Trigonal Mg2Hg3STe4 from first principles

This crystal was derived from Cd2Zn3STe4 (R3m; itself made from ZnTe by substitution) by replacing Cd by Mg, then replacing Zn by Hg.

Method
Structure relaxed by r2SCAN in our DFT code. Also run on that structure: the hybrid HSE06 (VASP). Relaxed separately: PBEsol (our DFT code) and the machine-learned potential PET-OMat-S.

Computing times, on virtual CPUs of a shared AMD EPYC server
Method | k-points | One run
r2SCAN (our DFT code) | 6×6×6 | 2 min on 1 CPU
r2SCAN (VASP) | 6×6×6 | not given
PBEsol (our DFT code) | 6×6×6 | 74 s on 1 CPU
HLE17 (VASP) | 6×6×6 | not given
r2SCAN+SOC (our DFT code) | 6×6×6 | 94 s on 4 CPUs
HSE06 (VASP) | 4×4×4 | not given
HSEsol (VASP) | 4×4×4 | not given
PET-OMat-S | n/a | under 1 s on 1 CPU
One run is the wall time to compute the 10-atom cell from scratch, at fixed geometry with those k-points, plus any analysis of its bands, orbitals and charges, which differs between methods.

Spin-orbit coupling is left out of the properties listed below, though the crystal holds Hg and Te. The formation energy's elemental references include the S8 molecule.

Structure
Trigonal, R3m (No. 160, hexagonal axes), with a = 4.540 Å, c = 55.202 Å
S 3a (0, 0, 0.7508)
Hg 3a (0, 0, 0.9004), 3a (0, 0, 0.0959), 3a (0, 0, 0.7043)
Mg 3a (0, 0, 0.3016), 3a (0, 0, 0.4974)
Te 3a (0, 0, 0.9517), 3a (0, 0, 0.5481), 3a (0, 0, 0.1476), 3a (0, 0, 0.3523)

Mg has 4 Te at 2.77 to 2.80 Å.

Stability
At 0 K, r2SCAN finds no imaginary vibration at the zone centre.

Properties
Property | r2SCAN | HSE06 | PBEsol | PET-OMat-S
Band gap (eV) | 0.00 | 0.33 | 0.00 | n/a
Formation energy (eV/atom) | −0.516 | n/a | −0.395 | −0.415
Volume per atom (Å³) | 32.85 | n/a | 32.13 | 33.90
Bulk modulus (GPa) | n/a | n/a | 41 | 35
Shear modulus (GPa) | n/a | n/a | 12 | 10
Debye temperature from elasticity (K) | n/a | n/a | 147 | 134
Highest TO phonon at Γ (cm⁻¹) | 267 | n/a | 263 | 260

It has no band gap in r2SCAN. mBJ in the program VASP has no result, as it failed a test of convergence.